Relaxed structures: Mo3ReS6Se2

The amount of Cl in Mo3ReS6Se2 was varied, by putting it in place of one S atom (site 1 of 6) in cells of 24 and 12 atoms. In each cell the atoms and the lattice relaxed.

Cl substituting for S (site 1 of 6) in Mo3ReS6Se2 (Cm), 8.33% Cl, relaxed in PBE+D3(BJ) (VASP):
24
Lattice="-0.002 -6.3386 -0.0001 5.4792 -3.1674 0.0166 -2.6376 -1.5858 12.4416" pbc="T T T"
S 3.6 -3.167 1.41
S 0.819 -4.811 1.5
S 0.828 -1.532 1.502
S 3.702 -6.335 1.564
Re 1.783 -3.177 2.842
Re 1.836 -6.336 3.028
Mo 4.495 -8.059 3.107
Mo 4.501 -4.61 3.107
S 3.651 -6.333 4.597
Se 1.023 -7.997 4.699
Se 1.021 -4.683 4.704
Cl 4.014 -9.504 5.119
S 1.91 -6.337 7.761
S -0.825 -4.742 7.793
S 1.911 -3.171 7.767
S -0.824 -1.598 7.79
Mo 1.009 -7.923 9.33
Mo -1.755 -6.341 9.317
Mo 1.009 -4.754 9.335
Mo -1.762 -3.169 9.329
S 1.906 -9.506 10.891
S 1.899 -6.34 10.896
Se -0.832 -7.923 11.055
Se -0.841 -4.756 11.056

Cl substituting for S (site 1 of 6) in Mo3ReS6Se2 (Cm), 16.7% Cl, relaxed in PBE+D3(BJ) (VASP):
12
Lattice="0 -3.147 0 -5.4777 0 -0.0416 2.5811 1.5735 -12.569" pbc="T T T"
S 0.771 -1.573 -11.11
S -2.147 0 -11.125
Re -1.088 -1.573 -9.74
Mo 1.543 0 -9.463
Se -1.84 0 -7.953
Cl 1.064 -1.573 -7.498
S -0.93 -1.573 -4.724
S -3.664 0 -4.704
Mo -4.607 -1.573 -3.173
Mo -1.84 0 -3.156
S -0.953 -1.573 -1.586
Se -3.688 0 -1.432
